Relaxed structures: In8P7As

Biaxial strain was applied to In8P7As in the (010) plane. Positive strain is tensile. Indices refer to the conventional cell of the ordered crystal (Cm). On the cubic axes of the simpler crystal in which P and As aren't told apart, (010) is of the type {110}. The atoms and the rest of the lattice relaxed, so that the only stress is the imposed one.

In8P7As (Cm), relaxed in r2SCAN (VASP):
{"group": "Cm", "cell": {"a": 14.526, "b": 8.386, "c": 7.262, "beta": 109.48}, "sites": [["As", "2a", 0.1877, 0.5, 0.126], ["In", "2a", 0.0002, 0, 0.0001], ["In", "2a", 0.2497, 0, 0.4973], ["In", "2a", 0.2515, 0.5, 0.5094], ["In", "2a", 0.4966, 0, 0.9973], ["In", "4b", 0.251, 0.2453, 0.9979], ["In", "4b", 0.4999, 0.2498, 0.5001], ["P", "2a", 0.1872, 0, 0.1244], ["P", "2a", 0.4367, 0, 0.6232], ["P", "2a", 0.4384, 0.5, 0.6265], ["P", "4b", 0.1874, 0.2482, 0.6247], ["P", "4b", 0.4376, 0.2503, 0.1252]]}

In8P7As (Cm), relaxed in PBE (VASP):
{"group": "Cm", "cell": {"a": 14.665, "b": 8.466, "c": 7.332, "beta": 109.48}, "sites": [["As", "2a", 0.1878, 0.5, 0.1261], ["In", "2a", 0.0002, 0, 0.0001], ["In", "2a", 0.2497, 0, 0.4972], ["In", "2a", 0.2516, 0.5, 0.51], ["In", "2a", 0.4965, 0, 0.9972], ["In", "4b", 0.2512, 0.2449, 0.9977], ["In", "4b", 0.4999, 0.2497, 0.5001], ["P", "2a", 0.1872, 0, 0.1244], ["P", "2a", 0.4366, 0, 0.6231], ["P", "2a", 0.4384, 0.5, 0.6265], ["P", "4b", 0.1873, 0.248, 0.6247], ["P", "4b", 0.4377, 0.2503, 0.1252]]}

In8P7As (Cm), -1% biaxial strain in the (010) plane, relaxed in r2SCAN (VASP):
{"group": "Cm", "cell": {"a": 14.379, "b": 8.446, "c": 7.189, "beta": 109.48}, "sites": [["As", "2a", 0.3118, 0, 0.8749], ["In", "2a", 0.0003, 0, 0.9992], ["In", "2a", 0.0037, 0.5, 0.0019], ["In", "2a", 0.2489, 0, 0.4899], ["In", "2a", 0.2506, 0.5, 0.5019], ["In", "4b", 0.0005, 0.2502, 0.4991], ["In", "4b", 0.2493, 0.2549, 0.0015], ["P", "2a", 0.0613, 0, 0.3743], ["P", "2a", 0.0629, 0.5, 0.3774], ["P", "2a", 0.3125, 0.5, 0.8762], ["P", "4b", 0.062, 0.2498, 0.8754], ["P", "4b", 0.3123, 0.2518, 0.3761]]}

In8P7As (Cm), -1% biaxial strain in the (010) plane, relaxed in PBE (VASP):
{"group": "Cm", "cell": {"a": 14.519, "b": 8.524, "c": 7.259, "beta": 109.48}, "sites": [["As", "2a", 0.3118, 0, 0.8748], ["In", "2a", 0.0002, 0, 0.9993], ["In", "2a", 0.0038, 0.5, 0.0021], ["In", "2a", 0.2488, 0, 0.4894], ["In", "2a", 0.2506, 0.5, 0.5021], ["In", "4b", 0.0004, 0.2502, 0.4992], ["In", "4b", 0.2492, 0.2553, 0.0016], ["P", "2a", 0.0613, 0, 0.3742], ["P", "2a", 0.063, 0.5, 0.3775], ["P", "2a", 0.3126, 0.5, 0.8762], ["P", "4b", 0.062, 0.2498, 0.8754], ["P", "4b", 0.3124, 0.2519, 0.3761]]}

In8P7As (Cm), -2% biaxial strain in the (010) plane, relaxed in r2SCAN (VASP):
{"group": "Cm", "cell": {"a": 14.233, "b": 8.51, "c": 7.116, "beta": 109.48}, "sites": [["As", "2a", 0.3112, 0, 0.8759], ["In", "2a", 0.0008, 0, 0.9984], ["In", "2a", 0.004, 0.5, 0.0009], ["In", "2a", 0.2494, 0, 0.4892], ["In", "2a", 0.2509, 0.5, 0.501], ["In", "4b", 0.0009, 0.2502, 0.4983], ["In", "4b", 0.2497, 0.2551, 0.0007], ["P", "2a", 0.0609, 0, 0.3752], ["P", "2a", 0.0624, 0.5, 0.3782], ["P", "2a", 0.3123, 0.5, 0.877], ["P", "4b", 0.0615, 0.2498, 0.8762], ["P", "4b", 0.312, 0.2518, 0.377]]}

In8P7As (Cm), -2% biaxial strain in the (010) plane, relaxed in PBE (VASP):
{"group": "Cm", "cell": {"a": 14.372, "b": 8.587, "c": 7.185, "beta": 109.48}, "sites": [["As", "2a", 0.3112, 0, 0.8757], ["In", "2a", 0.0008, 0, 0.9986], ["In", "2a", 0.0042, 0.5, 0.0012], ["In", "2a", 0.2493, 0, 0.4887], ["In", "2a", 0.2509, 0.5, 0.5012], ["In", "4b", 0.0008, 0.2502, 0.4984], ["In", "4b", 0.2496, 0.2554, 0.0009], ["P", "2a", 0.0609, 0, 0.375], ["P", "2a", 0.0625, 0.5, 0.3781], ["P", "2a", 0.3123, 0.5, 0.8769], ["P", "4b", 0.0616, 0.2498, 0.876], ["P", "4b", 0.312, 0.2519, 0.3769]]}

In8P7As (Cm), -3% biaxial strain in the (010) plane, relaxed in r2SCAN (VASP):
{"group": "Cm", "cell": {"a": 14.088, "b": 8.579, "c": 7.044, "beta": 109.48}, "sites": [["As", "2a", 0.3105, 0, 0.8769], ["In", "2a", 0.0014, 0, 0.9976], ["In", "2a", 0.0043, 0.5, 0.9999], ["In", "2a", 0.2499, 0, 0.4883], ["In", "2a", 0.2514, 0.5, 0.4999], ["In", "4b", 0.0014, 0.2502, 0.4974], ["In", "4b", 0.2501, 0.2553, 0.9998], ["P", "2a", 0.0605, 0, 0.3762], ["P", "2a", 0.0619, 0.5, 0.379], ["P", "2a", 0.3119, 0.5, 0.8778], ["P", "4b", 0.061, 0.2499, 0.877], ["P", "4b", 0.3115, 0.2517, 0.378]]}

In8P7As (Cm), -3% biaxial strain in the (010) plane, relaxed in PBE (VASP):
{"group": "Cm", "cell": {"a": 14.225, "b": 8.654, "c": 7.112, "beta": 109.48}, "sites": [["As", "2a", 0.3106, 0, 0.8769], ["In", "2a", 0.0014, 0, 0.9977], ["In", "2a", 0.0044, 0.5, 0.0001], ["In", "2a", 0.2498, 0, 0.488], ["In", "2a", 0.2513, 0.5, 0.5003], ["In", "4b", 0.0013, 0.2502, 0.4974], ["In", "4b", 0.25, 0.2557, 0.0001], ["P", "2a", 0.0606, 0, 0.3759], ["P", "2a", 0.062, 0.5, 0.3788], ["P", "2a", 0.312, 0.5, 0.8778], ["P", "4b", 0.0611, 0.2499, 0.8768], ["P", "4b", 0.3116, 0.2519, 0.378]]}

In8P7As (Cm), -3% biaxial strain in the (010) plane, other dimensions held, relaxed in r2SCAN (VASP):
{"group": "Cm", "cell": {"a": 14.088, "b": 8.385, "c": 7.044, "beta": 109.48}, "sites": [["As", "2a", 0.3112, 0, 0.8756], ["In", "2a", 0.0008, 0, 0.9985], ["In", "2a", 0.004, 0.5, 0.001], ["In", "2a", 0.2493, 0, 0.4889], ["In", "2a", 0.2509, 0.5, 0.5012], ["In", "4b", 0.0009, 0.2502, 0.4983], ["In", "4b", 0.2496, 0.2552, 0.0008], ["P", "2a", 0.0609, 0, 0.3751], ["P", "2a", 0.0625, 0.5, 0.3781], ["P", "2a", 0.3124, 0.5, 0.877], ["P", "4b", 0.0615, 0.2498, 0.876], ["P", "4b", 0.312, 0.2518, 0.3771]]}

In8P7As (Cm), -3% biaxial strain in the (010) plane, other dimensions held, relaxed in PBE (VASP):
{"group": "Cm", "cell": {"a": 14.225, "b": 8.466, "c": 7.112, "beta": 109.48}, "sites": [["As", "2a", 0.3112, 0, 0.8755], ["In", "2a", 0.0008, 0, 0.9986], ["In", "2a", 0.0041, 0.5, 0.0012], ["In", "2a", 0.2492, 0, 0.4885], ["In", "2a", 0.2509, 0.5, 0.5015], ["In", "4b", 0.0008, 0.2502, 0.4983], ["In", "4b", 0.2495, 0.2555, 0.0011], ["P", "2a", 0.0609, 0, 0.375], ["P", "2a", 0.0625, 0.5, 0.3781], ["P", "2a", 0.3124, 0.5, 0.877], ["P", "4b", 0.0615, 0.2497, 0.8759], ["P", "4b", 0.3121, 0.252, 0.3771]]}
